Relaxed structures: Cd4Hg3S6Se

The amount of Ga in Cd4Hg3S6Se was varied, by putting it in place of one Cd atom (site 4 of 4) in cells of 28 and 14 atoms. In each cell the atoms and the lattice relaxed.

Cd4Hg3S6Se (Cm), relaxed in PBEsol (our DFT code):
{"group": "Cm", "cell": {"a": 18.098, "b": 4.164, "c": 10.19, "beta": 111.98}, "sites": [["Cd", "2a", 0.0011, 0, 0.0039], ["Cd", "2a", 0.0719, 0.5, 0.7177], ["Cd", "2a", 0.3634, 0.5, 0.5759], ["Cd", "2a", 0.4264, 0, 0.2844], ["Hg", "2a", 0.1364, 0, 0.4322], ["Hg", "2a", 0.2138, 0.5, 0.1341], ["Hg", "2a", 0.2877, 0, 0.8526], ["S", "2a", 0.069, 0.5, 0.9636], ["S", "2a", 0.1421, 0, 0.6849], ["S", "2a", 0.286, 0, 0.1019], ["S", "2a", 0.3601, 0.5, 0.8211], ["S", "2a", 0.4312, 0, 0.5357], ["S", "2a", 0.4956, 0.5, 0.2477], ["Se", "2a", 0.2154, 0.5, 0.3942]]}

Cd4Hg3S6Se (Cm), relaxed in r2SCAN+D3(BJ) (our DFT code):
{"group": "Cm", "cell": {"a": 18.162, "b": 4.18, "c": 10.226, "beta": 111.97}, "sites": [["Cd", "2a", 0.0014, 0, 0.0047], ["Cd", "2a", 0.0721, 0.5, 0.7179], ["Cd", "2a", 0.3633, 0.5, 0.5756], ["Cd", "2a", 0.4262, 0, 0.2846], ["Hg", "2a", 0.1363, 0, 0.432], ["Hg", "2a", 0.2137, 0.5, 0.1339], ["Hg", "2a", 0.2879, 0, 0.8519], ["S", "2a", 0.0688, 0.5, 0.9636], ["S", "2a", 0.142, 0, 0.6851], ["S", "2a", 0.286, 0, 0.1017], ["S", "2a", 0.3604, 0.5, 0.8212], ["S", "2a", 0.4313, 0, 0.5359], ["S", "2a", 0.4953, 0.5, 0.2479], ["Se", "2a", 0.2154, 0.5, 0.3941]]}

Cd4Hg3S6Se (Cm), relaxed in LDA (CP2K):
{"group": "Cm", "cell": {"a": 17.993, "b": 4.14, "c": 10.132, "beta": 112.01}, "sites": [["Cd", "2a", 0.0014, 0, 0.0043], ["Cd", "2a", 0.0721, 0.5, 0.7172], ["Cd", "2a", 0.3623, 0.5, 0.5755], ["Cd", "2a", 0.4263, 0, 0.2847], ["Hg", "2a", 0.1368, 0, 0.4322], ["Hg", "2a", 0.2139, 0.5, 0.1339], ["Hg", "2a", 0.2879, 0, 0.853], ["S", "2a", 0.0694, 0.5, 0.9637], ["S", "2a", 0.1427, 0, 0.6845], ["S", "2a", 0.2856, 0, 0.1016], ["S", "2a", 0.3598, 0.5, 0.8217], ["S", "2a", 0.4309, 0, 0.536], ["S", "2a", 0.496, 0.5, 0.2485], ["Se", "2a", 0.215, 0.5, 0.3931]]}

Ga substituting for Cd (site 4 of 4) in Cd4Hg3S6Se (Cm), 12.5% Ga, relaxed in r2SCAN (our DFT code):
28
Lattice="-0.0022 -8.3864 0.0071 9.1397 -2.0943 -0.0355 5.2534 2.0899 9.4767" pbc="T T T"
S 4.806 -4.191 0.943
S 4.826 -8.384 1.023
Hg 3.378 -6.282 1.292
Hg 3.39 -2.099 1.337
S 8.157 -6.275 2.284
S 8.128 -2.113 2.265
Cd 6.715 -4.205 2.619
Cd 6.777 -8.375 2.665
Se 2.436 -6.32 3.777
Se 2.338 -2.08 3.784
Hg 9.979 -6.339 4.132
Hg 9.914 -2.053 4.111
S 5.829 -4.18 5.013
S 5.966 -0.014 5.164
Cd 4.474 -6.286 5.449
Cd 4.412 -2.102 5.435
S 8.912 -6.473 6.543
S 8.907 -1.928 6.526
Cd 7.63 -4.203 6.796
Ga 7.63 -0.005 6.799
S 12.546 -8.384 7.706
S 12.454 -4.194 7.688
Hg 11.089 -2.052 8.093
Hg 11.08 -6.33 8.157
S 6.716 -0.021 8.933
S 6.647 -4.189 9.125
Cd 14.36 -4.196 9.392
Cd 5.286 -6.304 9.463

Ga substituting for Cd (site 4 of 4) in Cd4Hg3S6Se (Cm), 12.5% Ga, relaxed in PBEsol (our DFT code):
28
Lattice="-0.0045 -8.3039 0.0086 9.0615 -2.0711 -0.0212 5.2236 2.069 9.4081" pbc="T T T"
S 4.784 -8.303 1.02
S 4.764 -4.146 0.952
Hg 3.35 -6.222 1.292
Hg 3.349 -2.071 1.317
S 8.086 -6.213 2.28
S 8.064 -2.092 2.265
Cd 6.655 -4.161 2.616
Cd 6.712 -8.294 2.656
Se 2.423 -6.252 3.758
Se 2.339 -2.062 3.757
Hg 9.888 -6.265 4.095
Hg 9.84 -2.033 4.076
S 5.784 -4.142 4.99
S 5.915 -0.015 5.124
Cd 4.44 -6.228 5.427
Cd 4.385 -2.08 5.409
S 8.873 -6.389 6.491
S 8.869 -1.929 6.477
Cd 7.573 -4.161 6.753
Ga 7.586 -0.005 6.753
S 12.44 -8.3 7.678
S 12.357 -4.15 7.656
Hg 10.99 -2.033 8.041
Hg 10.978 -6.259 8.089
S 6.675 -0.022 8.892
S 6.613 -4.15 9.07
Cd 14.25 -4.155 9.338
Cd 5.248 -6.24 9.395

Ga substituting for Cd (site 4 of 4) in Cd4Hg3S6Se (Cm), 12.5% Ga, relaxed in r2SCAN+D3(BJ) (our DFT code):
28
Lattice="-0.0015 -8.3446 0.0074 9.0875 -2.0846 -0.0426 5.2155 2.0786 9.4191" pbc="T T T"
S 4.776 -4.169 0.927
S 4.793 -8.343 1.014
Hg 3.356 -6.248 1.278
Hg 3.363 -2.09 1.329
S 8.077 -2.102 2.245
S 8.113 -6.244 2.268
Cd 6.736 -8.332 2.644
Cd 6.674 -4.187 2.594
Se 2.419 -6.294 3.752
Se 2.317 -2.069 3.762
Hg 9.922 -6.312 4.116
Hg 9.845 -2.044 4.089
S 5.797 -4.158 4.976
S 5.929 -0.015 5.126
Cd 4.451 -6.254 5.408
Cd 4.387 -2.091 5.394
S 8.859 -6.441 6.507
S 8.852 -1.921 6.489
Cd 7.589 -4.184 6.753
Ga 7.579 -0.006 6.759
S 12.473 -8.342 7.647
S 12.376 -4.175 7.628
Hg 11.027 -2.042 8.033
Hg 11.015 -6.3 8.107
S 6.666 -0.024 8.881
S 6.597 -4.168 9.065
Cd 14.266 -4.176 9.33
Cd 5.25 -6.275 9.409

Ga substituting for Cd (site 4 of 4) in Cd4Hg3S6Se (Cm), 12.5% Ga, relaxed in LDA (CP2K):
28
Lattice="-0.0057 -8.252 0.0099 9.0021 -2.0568 -0.0182 5.1924 2.0553 9.3546" pbc="T T T"
S 4.728 -4.117 0.948
S 4.746 -8.254 1.018
Hg 3.33 -6.182 1.279
Hg 3.31 -2.058 1.296
S 8.042 -6.174 2.281
S 8.019 -2.079 2.264
Cd 6.608 -4.135 2.609
Cd 6.663 -8.242 2.652
Se 2.409 -6.212 3.726
Se 2.325 -2.05 3.727
Hg 9.83 -6.223 4.08
Hg 9.786 -2.019 4.055
S 5.74 -4.117 4.971
S 5.878 -0.016 5.103
Cd 4.396 -6.194 5.397
Cd 4.343 -2.063 5.379
S 8.828 -1.915 6.434
S 8.832 -6.352 6.452
Cd 7.54 -4.135 6.709
Ga 7.548 -0.005 6.709
S 12.352 -8.247 7.649
S 12.264 -4.123 7.624
Hg 10.896 -6.22 8.044
Hg 10.909 -2.017 7.993
S 6.645 -0.025 8.838
S 6.58 -4.123 9.018
Cd 5.221 -6.204 9.347
Cd 14.157 -4.126 9.291

Ga substituting for Cd (site 4 of 4) in Cd4Hg3S6Se (Cm), 25% Ga, relaxed in r2SCAN (our DFT code):
14
Lattice="0 -4.2447 0 -9.0459 2.1224 0.0517 3.8628 0 -9.4193" pbc="T T T"
S -0.428 -2.122 -8.389
Hg -1.822 0 -8.102
S 2.895 0 -7.135
Cd 1.538 -2.122 -6.769
Se -2.84 0 -5.636
Hg -4.36 -2.122 -5.181
S 0.686 -2.122 -4.296
Cd -0.766 0 -3.999
S -5.557 -2.122 -2.828
Ga -6.659 0 -2.617
S -1.909 0 -1.743
Hg -3.282 -2.122 -1.309
S -7.637 0 -0.488
Cd 0.009 0 -0.068

Ga substituting for Cd (site 4 of 4) in Cd4Hg3S6Se (Cm), 25% Ga, relaxed in PBEsol (our DFT code):
14
Lattice="0 -4.2128 0 -8.9579 2.1064 0.0286 3.8016 0 -9.3337" pbc="T T T"
S -0.447 -2.106 -8.319
Hg -1.83 0 -8.051
S 2.842 0 -7.064
Cd 1.494 -2.106 -6.706
Se -2.815 0 -5.595
Hg -4.334 -2.106 -5.184
S 0.658 -2.106 -4.26
Cd -0.768 0 -3.953
S -5.473 -2.106 -2.834
Ga -6.586 0 -2.616
S -1.902 0 -1.716
Hg -3.271 -2.106 -1.32
S -7.561 0 -0.48
Cd 0.006 0 -0.067

Ga substituting for Cd (site 4 of 4) in Cd4Hg3S6Se (Cm), 25% Ga, relaxed in r2SCAN+D3(BJ) (our DFT code):
14
Lattice="0 -4.2325 0 -8.975 2.1163 0.055 3.8361 0 -9.366" pbc="T T T"
S -0.426 -2.116 -8.341
Hg -1.81 0 -8.062
S 2.877 0 -7.09
Cd 1.532 -2.116 -6.732
Se -2.819 0 -5.606
Hg -4.321 -2.116 -5.131
S 0.684 -2.116 -4.275
Cd -0.75 0 -3.983
S -5.514 -2.116 -2.801
Ga -6.599 0 -2.598
S -1.897 0 -1.739
Hg -3.252 -2.116 -1.302
S -7.585 0 -0.482
Cd 0.007 0 -0.065

Ga substituting for Cd (site 4 of 4) in Cd4Hg3S6Se (Cm), 25% Ga, relaxed in LDA (CP2K):
14
Lattice="0 -4.1958 0 -8.8734 2.0979 0.0172 3.7539 0 -9.27" pbc="T T T"
S -0.459 -2.098 -8.263
Hg -1.834 0 -8.023
S 2.815 0 -7.002
Cd 1.469 -2.098 -6.65
Se -2.792 0 -5.574
Hg -4.29 -2.098 -5.154
S 0.646 -2.098 -4.218
Cd -0.776 0 -3.927
S -5.414 -2.098 -2.83
Ga -6.504 0 -2.618
S -1.903 0 -1.693
Hg -3.263 -2.098 -1.326
S -7.483 0 -0.494
Cd 0.01 0 -0.063
